Computed properties of MgTiTa (P4/nmm)

The starting structure is a calculated one from the Alexandria database (agm005667585).

r2SCAN: meta-GGA DFT (our DFT code), gave the structure
PBEsol: plane-wave DFT (our DFT code), relaxed for itself

Computing times, on virtual CPUs of a shared AMD EPYC server
Method | k-points | One run
r2SCAN (our DFT code) | 11×11×4 | 48 s on 1 CPU
PBEsol (our DFT code) | 11×11×4 | 34 s on 1 CPU
TPSS (VASP) | 11×11×4 | not given
HSE06 (our DFT code) | 9×9×3 | 96 s on 4 CPUs
HSE12s (our DFT code) | 9×9×3 | 93 s on 4 CPUs
PBEsol+DMFT (w2dynamics) | 12×12×4 | not given
One run is the wall time to compute the 6-atom cell from scratch, at fixed geometry with those k-points, plus any analysis of its bands, orbitals and charges, which differs between methods. DMFT's k-points and times are for primitive cells, which can have fewer atoms, and one run covers its bands and all the iterations of its loop.

The plasma energy is the unscreened one, from the bands' slopes on the Fermi surface, which was sampled on a fine grid of its own, and not on the k-mesh. It is not the plasmon's energy, which is shifted by transitions between bands. Among metals that have been measured, Drude fits to optical data mostly come within 10% of such values for simple and noble metals. They are up to about 40% lower for transition metals and their compounds, and lower still for strongly correlated ones. The mean over directions is a root mean square. Spin-orbit coupling can matter with Ta: in tests on metals with 5d elements, it lowered the plasma energy by 5% typically and 17% at most. The resistivity is only the part that phonons cause in a perfect, ordered crystal, by the Boltzmann equation with harmonic phonons and no thermal expansion. In tests, half of 74 compounds measured 1.1 to 2 times r2SCAN's value, or 1.2 to 2.1 times PBEsol's, in part from their defects. A quarter measured more, carbides often several times as much, and a few about a third less than was computed. Spin-orbit coupling is left out, and can matter with Ta: in tests with Ta, W, Re, Ir and Pt, leaving it out put the resistivity 4 to 36% low. With a mean free path under about 3 nm a real metal's resistivity begins to saturate. That is left out, and may be why PBEsol puts titanium's and vanadium's about 25% high. Vanadium's is 60% high in r2SCAN, which makes its coupling too strong. The mean over directions is the inverse of the mean conductivity, and is near a polycrystal's value.

Property | r2SCAN | PBEsol
Formation energy (eV/atom) | 0.062 | 0.066
Volume per atom (Å³) | 19.24 | 18.86
Resistivity from phonons at 300 K (mean over directions), in μΩ cm | 49.9 | 54.7
Drude plasma energy (mean over directions), in eV | 3.59 | 3.71

It has no band gap in r2SCAN, and the states at the Fermi level are mainly Ti d and Ta d. It has none in HSE06 or HSE12s either. Dynamical mean-field theory (PBEsol+DMFT in w2dynamics; U = 3.7 eV and J = 0.57 eV on Ti d) describes the paramagnet at 600 K. Such results depend on U and J. The paramagnet is a Fermi liquid. It has a mass enhancement of 1.1 and no large unscreened d moment.

At 0 K, r2SCAN finds no imaginary vibration in a supercell of 192 atoms. In r2SCAN it is unstable against its elements.

Tetragonal, P4/nmm (No. 129, origin choice 1), with a = 3.292 Å, c = 10.651 Å
Mg 2c (1/2, 0, 0.0937)
Ti 2c (0, 1/2, 0.2806)
Ta 2c (1/2, 0, 0.4247)